Relaxed structures: Ti3Cu2

Films of Ti3Cu2 were cut with (110) or (101) faces. Each has the bulk's composition, and bare surfaces. The in-plane lattice was held at the bulk's, and all atoms relaxed.

The (101) surface of Ti3Cu2 (I4/mmm), 12.0 Å film, relaxed in r2SCAN:
20
Lattice="8.0747 0.0103 0 -0.5907 3.0212 0 0 0 24.3188" pbc="T T F"
Ti 6.276 1.227 6.604
Cu 3.592 0.702 7.074
Ti 0.573 0.112 7.628
Cu 4.842 2.515 8.251
Ti 2.287 2.016 8.818
Ti 6.898 1.349 9.448
Cu 4.288 0.838 10.103
Ti 1.115 0.218 10.508
Cu 5.577 2.659 11.307
Ti 2.834 2.122 11.834
Ti 7.623 1.49 12.485
Cu 4.881 0.954 13.012
Ti 1.859 0.363 13.811
Cu 6.17 2.775 14.216
Ti 3.559 2.264 14.871
Ti 0.096 1.587 15.501
Cu 5.615 1.098 16.068
Ti 2.4 0.469 16.691
Cu 6.865 2.911 17.245
Ti 4.182 2.386 17.714

The (101) surface of Ti3Cu2 (I4/mmm), 12.0 Å film, relaxed in PBEsol:
20
Lattice="7.9733 0 0 -0.5871 3.0028 0 0 0 24.3188" pbc="T T F"
Ti 6.222 1.216 6.641
Cu 3.548 0.694 7.108
Ti 0.579 0.113 7.643
Cu 4.789 2.495 8.289
Ti 2.232 1.995 8.84
Ti 6.832 1.336 9.457
Cu 4.223 0.826 10.112
Ti 1.11 0.217 10.544
Cu 5.505 2.635 11.302
Ti 2.794 2.105 11.842
Ti 7.527 1.472 12.477
Cu 4.817 0.942 13.017
Ti 1.825 0.357 13.775
Cu 6.099 2.751 14.207
Ti 3.49 2.241 14.862
Ti 0.116 1.582 15.479
Cu 5.532 1.082 16.029
Ti 2.356 0.461 16.675
Cu 6.774 2.883 17.211
Ti 4.099 2.36 17.678
